Tetragonal MgIn2Ga2 from first principles

The starting structure is a calculated one from the Alexandria database (agm002160612).

How was it computed?
We optimised the atoms and lattice with plane-wave r2SCAN in our DFT code, keeping the symmetry. For comparison we relaxed it with PBEsol (our DFT code) and the machine-learned potential PET-MAD-S 1.6.

Computing times, on virtual CPUs of a shared AMD EPYC server
Method | k-points | One run
r2SCAN (our DFT code) | 4×4×7 | 49 s on 1 CPU
r2SCAN (VASP) | 4×4×7 | not given
PBEsol (our DFT code) | 4×4×7 | 29 s on 1 CPU
HSE06 (our DFT code) | 4×4×7 | 66 s on 4 CPUs
PET-MAD-S 1.6 | n/a | under 1 s on 1 CPU
One run is the wall time to compute the 10-atom cell from scratch, at fixed geometry with those k-points, plus any analysis of its bands, orbitals and charges, which differs between methods.

The density of states is a broadened average over interpolated bands, and can be 20% or more from the value at the Fermi level itself.

Where are the atoms?
The crystal is tetragonal (P4/mbm). Its primitive cell in POSCAR format:
MgIn2Ga2
1.0
7.2999 0 0
0 7.2999 0
0 0 4.127
Mg Ga In
2 4 4
Direct
0 0 0
0.5 0.5 0
0.3761 0.8761 0
0.6239 0.1239 0
0.1239 0.3761 0
0.8761 0.6239 0
0.1834 0.6834 0.5
0.8166 0.3166 0.5
0.3166 0.1834 0.5
0.6834 0.8166 0.5

What does the calculation predict?
Formation energy (eV/atom): r2SCAN gives 0.008, PBEsol gives −0.015, PET-MAD-S 1.6 gives 0.013
Volume per atom (Å³): r2SCAN gives 21.99, PBEsol gives 21.76, PET-MAD-S 1.6 gives 22.02
Bulk modulus (GPa): PBEsol gives 49, PET-MAD-S 1.6 gives 45
Density of states at E_F (states/eV per atom): r2SCAN gives 0.48, PBEsol gives 0.50
Highest phonon at Γ (cm⁻¹): PBEsol gives 213, PET-MAD-S 1.6 gives 222

It has no band gap in r2SCAN. It has none in HSE06 either.

What is known of its stability?
At 0 K, PBEsol finds no imaginary vibration at the zone centre.